Tetragonal Ta3Co2 from first principles

Ta3Co2 was modelled from Ta3Cu2 (I4/mmm) by replacing Cu by Co.

Method
The geometry is from r2SCAN (our DFT code, 500 eV cutoff) under symmetry constraints. Single-point runs followed with the hybrid HSE06 (our DFT code). Values from PBEsol (our DFT code) and the machine-learned potential MACE-MPA-0 follow a separate relaxation.

Computing times, on virtual CPUs of a shared AMD EPYC server
Method | k-points | One run
r2SCAN (our DFT code) | 12×12×12 | 57 s on 1 CPU
r2SCAN (VASP) | 12×12×12 | not given
PBEsol (our DFT code) | 12×12×12 | 28 s on 1 CPU
r2SCAN+rVV10 (our DFT code) | 12×12×12 | 37 s on 1 CPU
HSE06 (our DFT code) | 10×10×10 | 38 s on 8 CPUs
MACE-MPA-0 | n/a | under 1 s on 1 CPU
PBEsol+DMFT (w2dynamics) | 14×14×14 | not given
One run is the wall time to compute the 5-atom cell from scratch, at fixed geometry with those k-points, plus any analysis of its bands, orbitals and charges, which differs between methods. DMFT's k-points and times are for primitive cells, which can have fewer atoms, and one run covers its bands and all the iterations of its loop.

The properties listed below are for a state with no moment on Co. HSE06 tends to make a metal's bands too wide and its moments too large, so a GGA is often nearer to measurement. The density of states is a broadened average over interpolated bands, and can be 20% or more from the value at the Fermi level itself.

Properties
Property | Method and value
Formation energy (eV/atom) | r2SCAN gives 0.063, PBEsol gives −0.055, MACE-MPA-0 gives −0.070
Volume per atom (Å³) | r2SCAN gives 14.94, PBEsol gives 14.69, MACE-MPA-0 gives 15.12
Bulk modulus (GPa) | PBEsol gives 223, MACE-MPA-0 gives 199
Density of states at E_F (states/eV per atom) | r2SCAN gives 1.12, HSE06 gives 0.80, PBEsol gives 1.18
Shear modulus (GPa) | PBEsol gives 66, MACE-MPA-0 gives 69
Debye temperature from elasticity (K) | PBEsol gives 288, MACE-MPA-0 gives 295
Highest phonon at Γ (cm⁻¹) | PBEsol gives 222, MACE-MPA-0 gives 167

It has no band gap in r2SCAN, and the states at the Fermi level are mainly Co d and Ta d. It has none in HSE06 either. Dynamical mean-field theory (PBEsol+DMFT in w2dynamics; U = 7.3 eV and J = 0.88 eV on Co d) describes the paramagnet at 600 K. Such results depend on U and J. The paramagnet is a Fermi liquid. It has a mass enhancement of 1.3 and no large unscreened d moment.

Stability
At 0 K, PBEsol finds no imaginary vibration at the zone centre. In r2SCAN it is unstable against its elements.

Structure
data_Ta3Co2
_symmetry_space_group_name_H-M 'I4/mmm'
_symmetry_Int_Tables_number 139
_cell_length_a 3.116
_cell_length_b 3.116
_cell_length_c 15.386
_cell_angle_alpha 90
_cell_angle_beta 90
_cell_angle_gamma 90
loop_
_atom_site_label
_atom_site_fract_x
_atom_site_fract_y
_atom_site_fract_z
Co1 0 0 0.2023
Ta1 0 0 0
Ta2 0 0 0.376